Relaxed structures: BSb

The outermost plane of Sb on both faces of a (110) film of BSb was replaced by N or P. The film has 8 atoms in its cell. They relaxed, at the in-plane lattice that an earlier step gave it.

A (110) film of BSb, about 8 Å thick, relaxed in PBE (GPAW):
8
Lattice="5.2803 0 0 0 3.7337 0 0 0 18.594" pbc="T T F"
Sb 2.647 1.867 6.314
B 1.539 0 6.931
B 3.862 1.867 8.34
Sb 5.153 0 8.383
Sb 2.513 1.867 10.211
B 1.222 0 10.254
B 4.179 1.867 11.663
Sb 0.007 0 12.28

A (110) film of BSb, about 8 Å thick, with N for the outermost Sb, relaxed in PBE (GPAW):
8
Lattice="5.2803 0 0 0 3.7337 0 0 0 19.0179" pbc="T T F"
N 2.483 1.867 6.833
B 1.806 0 6.862
B 3.849 1.867 7.067
Sb 5.063 0 7.649
Sb 2.423 1.867 11.369
B 1.209 0 11.951
N 5.123 0 12.185
B 4.446 1.867 12.156

A (110) film of BSb, about 8 Å thick, with P for the outermost Sb, relaxed in PBE (GPAW):
8
Lattice="5.2803 0 0 0 3.7337 0 0 0 19.0179" pbc="T T F"
P 2.56 1.867 7.049
B 1.688 0 7.323
Sb 5.122 0 8.521
B 3.831 1.867 8.537
B 1.191 0 10.481
Sb 2.482 1.867 10.497
B 4.328 1.867 11.695
P 5.2 0 11.969
